ZrV5C6 (P4/mmm)

ZrV5C6 was built from ZrTi5C6 (P4/mmm; itself made from TiC by substitution) by replacing Ti by V.

PBEsol: plane-wave DFT (our DFT code), gave the structure
HSE06: hybrid DFT (our DFT code), at the PBEsol geometry
PET-MAD-S 1.6: machine-learned potential, relaxed for itself

Computing times, on virtual CPUs of a shared Intel Xeon server
Method | k-points | One run
PBEsol (our DFT code) | 11×11×3 | 50 s on 1 CPU
r2SCAN (our DFT code) | 11×11×3 | 72 s on 1 CPU
rMS-RPBEl (VASP) | 11×11×3 | not given
HSE06 (our DFT code) | 10×10×3 | 66 s on 6 CPUs
HSE12 (our DFT code) | 10×10×3 | 81 s on 6 CPUs
PET-MAD-S 1.6 | n/a | under 1 s on 1 CPU
One run is the wall time to compute the 12-atom cell from scratch, at fixed geometry with those k-points, plus any analysis of its bands, orbitals and charges, which differs between methods.

The formation energy's elemental references include diamond-cubic C. HSE06 tends to make a metal's bands too wide and its moments too large, so a GGA is often nearer to measurement. The density of states is a broadened average over interpolated bands, and can be 20% or more from the value at the Fermi level itself.

Property | Method and value
Formation energy (eV/atom) | PBEsol gives −0.470, PET-MAD-S 1.6 gives −0.554
Volume per atom (Å³) | PBEsol gives 9.46, PET-MAD-S 1.6 gives 9.81
Bulk modulus (GPa) | PBEsol gives 292, PET-MAD-S 1.6 gives 229
Density of states within 0.4 eV of E_F (states/eV per atom) | PBEsol gives 0.56, HSE06 gives 0.42
Shear modulus (GPa) | PBEsol gives 196, PET-MAD-S 1.6 gives 151
Debye temperature from elasticity (K) | PBEsol gives 883, PET-MAD-S 1.6 gives 779

It has no band gap in PBEsol, and the states at the Fermi level are mainly V d. It has none in HSE06 or HSE12 either.

At 0 K, PBEsol finds an imaginary vibration in a supercell of 384 atoms, which may only come from too few k-points.

The crystal is tetragonal (P4/mmm). Its primitive cell in fractional coordinates:
a, b, c = 3.001, 3.001, 12.611 Å; α, β, γ = 90°, 90°, 90°
C 0 0 0.1619
C 0.5 0.5 0.3211
C 0 0 0.5
C 0.5 0.5 0.6789
C 0 0 0.8381
C 0.5 0.5 0
V 0 0 0
V 0.5 0.5 0.1611
V 0 0 0.3222
V 0 0 0.6778
V 0.5 0.5 0.8389
Zr 0.5 0.5 0.5